Relaxed structures: LiCaGaN2

The amount of Co in LiCaGaN2 was varied, by putting it in place of one Li atom in cells of 40 and 20 atoms. In each cell the atoms and the lattice relaxed.

LiCaGaN2 (P21/c), relaxed in r2SCAN:
{"group": "P2_1/c", "cell": {"a": 5.77, "b": 6.91, "c": 5.875, "beta": 90.04}, "sites": [["Ca", "4e", 0.4778, 0.6269, 0.2573], ["Ga", "4e", 0.1236, 0.1402, 0.5786], ["Li", "4e", 0.1317, 0.6049, 0.5896], ["N", "4e", 0.2209, 0.611, 0.9299], ["N", "4e", 0.2392, 0.138, 0.902]]}

LiCaGaN2 (P21/c), relaxed in r2SCAN+rVV10:
{"group": "P2_1/c", "cell": {"a": 5.754, "b": 6.888, "c": 5.859, "beta": 90.01}, "sites": [["Ca", "4e", 0.4785, 0.6268, 0.2573], ["Ga", "4e", 0.1236, 0.1401, 0.5793], ["Li", "4e", 0.1323, 0.6053, 0.5888], ["N", "4e", 0.2215, 0.6113, 0.9295], ["N", "4e", 0.2393, 0.1376, 0.9027]]}

Co substituting for Li in LiCaGaN2 (P21/c), 12.5% Co, spin-polarized, relaxed in r2SCAN:
40
Lattice="-5.8055 -0.0045 -5.8779 5.8158 0.0003 -5.8738 5.8077 -6.8961 -0.0004" pbc="T T T"
Li 0.775 -0.724 -11.241
Ca 2.792 -2.577 -10.24
N 1.396 -4.41 -9.398
Li 5.033 -4.193 -9.347
Ga -0.7 -0.969 -9.282
N 1.294 -0.758 -9.238
N 4.54 -6.128 -8.41
Ga 6.531 -5.937 -8.346
Li 0.78 -2.725 -8.29
N -1.327 -2.501 -8.242
N 4.355 -2.493 -8.241
Ca 3.024 -4.334 -7.385
Ca -3.018 -0.897 -7.322
Ca 2.769 -0.875 -7.301
N 1.389 -5.951 -6.456
N 7.202 -5.942 -6.455
Li 5.037 -6.175 -6.407
N 1.289 -2.682 -6.285
N 7.096 -2.662 -6.263
Ga -0.704 -2.481 -6.344
Ga 5.043 -2.49 -6.31
N -1.274 -4.217 -5.469
N 4.541 -4.227 -5.468
Ga 0.716 -4.414 -5.426
Ga 6.53 -4.432 -5.409
Li 0.767 -0.727 -5.354
N -1.38 -0.953 -5.302
N 4.423 -0.947 -5.298
Ca 3.03 -6.026 -4.452
Ca 8.851 -6.02 -4.452
Ca 2.749 -2.561 -4.319
N 1.385 -4.404 -3.516
Li 5.053 -4.166 -3.467
Ga -0.725 -0.972 -3.408
N 1.283 -0.756 -3.364
N 4.536 -6.134 -2.532
Ga 6.524 -5.929 -2.471
Co 0.862 -2.742 -2.347
Ca 3.052 -4.315 -1.532
Li 5.036 -6.17 -0.53

Co substituting for Li in LiCaGaN2 (P21/c), 12.5% Co, spin-polarized, relaxed in PBEsol:
40
Lattice="-5.8105 -0.0036 -5.8411 5.8215 0.0064 -5.8378 5.81 -6.8398 0.0033" pbc="T T T"
Li 0.778 -0.718 -11.194
Ca 2.781 -2.552 -10.181
N 1.404 -4.381 -9.335
Li 5.029 -4.109 -9.25
Ga -0.694 -0.955 -9.241
N 1.302 -0.739 -9.192
N 4.538 -6.065 -8.353
Ga 6.533 -5.873 -8.276
Li 0.788 -2.699 -8.237
N -1.319 -2.487 -8.2
N 4.256 -2.47 -8.2
Ca 3.006 -4.298 -7.332
Ca -2.99 -0.887 -7.275
Ca 2.754 -0.86 -7.246
Li 5.029 -6.118 -6.352
N 1.398 -5.906 -6.396
N 7.213 -5.901 -6.397
N 7.113 -2.639 -6.273
Ga -0.709 -2.458 -6.305
Ga 5.052 -2.472 -6.338
N 1.291 -2.646 -6.233
Ga 0.717 -4.368 -5.369
Ga 6.531 -4.391 -5.374
N -1.281 -4.188 -5.421
N 4.538 -4.194 -5.442
N -1.4 -0.937 -5.269
N 4.429 -0.931 -5.288
Li 0.774 -0.739 -5.298
Ca 3.021 -5.978 -4.414
Ca 8.876 -5.955 -4.423
Ca 2.81 -2.551 -4.314
N 1.398 -4.322 -3.451
Li 5.055 -4.15 -3.437
Ga -0.763 -0.983 -3.374
N 1.271 -0.819 -3.304
N 4.534 -6.075 -2.512
Ga 6.528 -5.896 -2.44
Co 0.948 -2.665 -2.383
Ca 3.047 -4.266 -1.515
Li 5.027 -6.107 -0.518

Co substituting for Li in LiCaGaN2 (P21/c), 12.5% Co, spin-polarized, relaxed in r2SCAN+rVV10:
40
Lattice="-5.7907 -0.0045 -5.8636 5.7971 0 -5.8557 5.7912 -6.8744 0.0013" pbc="T T T"
Li 0.772 -0.724 -11.213
Ca 2.784 -2.57 -10.212
N 1.39 -4.392 -9.367
Li 5.012 -4.185 -9.317
Ga -0.701 -0.966 -9.26
N 1.291 -0.758 -9.214
N 4.521 -6.107 -8.383
Ga 6.51 -5.92 -8.317
Li 0.779 -2.713 -8.272
N -1.328 -2.496 -8.224
N 4.343 -2.489 -8.221
Ca 3.01 -4.32 -7.364
Ca -3.009 -0.893 -7.303
Ca 2.764 -0.871 -7.28
Li 5.018 -6.153 -6.383
N 1.384 -5.936 -6.434
N 7.18 -5.927 -6.431
N 1.288 -2.672 -6.27
Ga -0.704 -2.474 -6.33
Ga 5.027 -2.483 -6.293
N 7.079 -2.653 -6.245
N -1.276 -4.205 -5.452
Ga 0.713 -4.4 -5.408
Ga 6.51 -4.417 -5.388
N 4.522 -4.215 -5.449
N -1.378 -0.947 -5.292
N 4.408 -0.94 -5.286
Li 0.767 -0.728 -5.344
Ca 3.016 -6.007 -4.439
Ca 8.82 -6.003 -4.437
Ca 2.744 -2.555 -4.306
N 1.381 -4.388 -3.503
Li 5.035 -4.157 -3.451
Ga -0.723 -0.966 -3.404
N 1.283 -0.752 -3.359
N 4.519 -6.113 -2.521
Ga 6.505 -5.91 -2.459
Co 0.854 -2.727 -2.344
Ca 3.037 -4.299 -1.527
Li 5.018 -6.147 -0.522

Co substituting for Li in LiCaGaN2 (P21/c), 12.5% Co, spin-polarized, relaxed in HSE06:
40
Lattice="-5.7993 -0.0027 -5.8804 5.808 -0.0032 -5.8747 5.8039 -6.9085 -0.0006" pbc="T T T"
Li 0.781 -0.735 -11.241
Ca 2.785 -2.581 -10.24
Li 5.049 -4.16 -9.352
Ga -0.701 -0.979 -9.285
N 1.283 -0.76 -9.237
N 4.535 -6.151 -8.411
Ga 6.52 -5.943 -8.36
Li 0.774 -2.744 -8.292
N -1.341 -2.505 -8.242
N 4.337 -2.496 -8.246
Ca 3.025 -4.343 -7.394
Ca -2.998 -0.869 -7.321
Ca 2.747 -0.886 -7.307
N 1.388 -5.962 -6.47
N 7.194 -5.946 -6.467
Li 5.04 -6.186 -6.415
N 1.282 -2.696 -6.293
Ga -0.702 -2.483 -6.343
Ga 5.023 -2.494 -6.312
N 7.093 -2.666 -6.229
N -1.269 -4.221 -5.475
N 4.536 -4.232 -5.475
Ga 0.713 -4.434 -5.435
Ga 6.523 -4.439 -5.415
Li 0.761 -0.705 -5.354
N -1.374 -0.957 -5.302
N 4.411 -0.958 -5.293
Ca 3.036 -6.035 -4.455
Ca 8.853 -6.027 -4.453
Ca 2.716 -2.561 -4.324
N 1.383 -4.425 -3.538
N 7.189 -4.417 -3.527
Li 5.048 -4.157 -3.484
Ga -0.716 -0.984 -3.405
N 1.283 -0.741 -3.374
N 4.534 -6.154 -2.534
Ga 6.516 -5.938 -2.483
Co 0.863 -2.742 -2.266
Ca 3.091 -4.36 -1.533
Li 5.044 -6.217 -0.535

Co substituting for Li in LiCaGaN2 (P21/c), 25% Co, spin-polarized, relaxed in r2SCAN:
20
Lattice="-5.8293 -0.0074 0.0017 0.0089 0.0015 -5.8832 -0.0088 -6.9035 0.0018" pbc="T T T"
N -1.265 -4.211 -5.471
Ga -5.11 -4.409 -5.425
N -1.374 -0.938 -5.299
Li -5.059 -0.718 -5.348
Ca -2.799 -6.047 -4.449
Ca -3.014 -2.555 -4.369
N -4.406 -4.421 -3.518
Li -0.85 -4.232 -3.484
Ga -0.707 -0.958 -3.399
N -4.532 -0.73 -3.359
N -1.274 -6.121 -2.533
Co -5.009 -2.858 -2.509
Ga -5.118 -5.934 -2.44
N -1.401 -2.481 -2.352
Ca -2.784 -4.317 -1.491
Ca -3.086 -0.92 -1.44
N -4.441 -5.946 -0.559
Li -0.798 -6.173 -0.517
Ga -0.721 -2.464 -0.459
N -4.544 -2.659 -0.376

Co substituting for Li in LiCaGaN2 (P21/c), 25% Co, spin-polarized, relaxed in PBEsol:
20
Lattice="-5.8096 -0.009 -0.0026 0.0046 0.0056 -5.8493 -0.0108 -6.8511 0.0065" pbc="T T T"
Ga -5.094 -4.376 -5.387
N -1.271 -4.186 -5.437
N -1.383 -0.92 -5.281
Li -5.038 -0.722 -5.332
Ca -2.798 -5.994 -4.418
Ca -3.009 -2.54 -4.343
N -4.392 -4.354 -3.468
Li -0.844 -4.193 -3.449
Ga -0.719 -0.947 -3.394
N -4.514 -0.754 -3.34
N -1.279 -6.07 -2.515
Co -4.99 -2.794 -2.482
Ga -5.102 -5.891 -2.412
N -1.394 -2.478 -2.354
Ca -2.794 -4.277 -1.486
Ca -3.065 -0.914 -1.438
Li -0.813 -6.117 -0.505
N -4.415 -5.918 -0.542
Ga -0.728 -2.454 -0.464
N -4.517 -2.644 -0.407

Co substituting for Li in LiCaGaN2 (P21/c), 25% Co, spin-polarized, relaxed in r2SCAN+rVV10:
20
Lattice="-5.8133 -0.006 0.0002 0.0073 0.0007 -5.8657 -0.0072 -6.8801 0.0008" pbc="T T T"
N -1.265 -4.199 -5.453
Ga -5.097 -4.394 -5.406
N -1.371 -0.932 -5.289
Li -5.043 -0.717 -5.337
Ca -2.793 -6.027 -4.439
Ca -3.003 -2.547 -4.358
N -4.391 -4.403 -3.505
Li -0.852 -4.22 -3.469
Ga -0.707 -0.955 -3.394
N -4.518 -0.73 -3.353
N -1.274 -6.1 -2.524
Co -4.995 -2.841 -2.506
Ga -5.104 -5.915 -2.432
N -1.401 -2.477 -2.351
Ca -2.781 -4.301 -1.488
Ca -3.071 -0.913 -1.436
N -4.427 -5.928 -0.556
Li -0.796 -6.148 -0.512
Ga -0.717 -2.456 -0.463
N -4.527 -2.648 -0.378

Co substituting for Li in LiCaGaN2 (P21/c), 25% Co, spin-polarized, relaxed in HSE06:
20
Lattice="-5.8265 -0.002 0.0047 0.012 -0.0011 -5.8837 -0.0024 -6.9135 -0.0013" pbc="T T T"
N -1.256 -4.212 -5.474
Ga -5.102 -4.414 -5.427
N -1.369 -0.944 -5.292
Li -5.053 -0.707 -5.334
Ca -2.783 -6.055 -4.453
Ca -3.007 -2.555 -4.374
N -4.389 -4.44 -3.532
Li -0.85 -4.23 -3.491
Ga -0.705 -0.96 -3.391
N -4.534 -0.721 -3.355
N -1.265 -6.129 -2.537
Co -5.001 -2.879 -2.51
Ga -5.109 -5.935 -2.449
N -1.415 -2.473 -2.345
Ca -2.759 -4.333 -1.49
Ca -3.095 -0.919 -1.436
N -4.435 -5.944 -0.567
Li -0.784 -6.195 -0.524
Ga -0.713 -2.46 -0.46
N -4.545 -2.661 -0.362
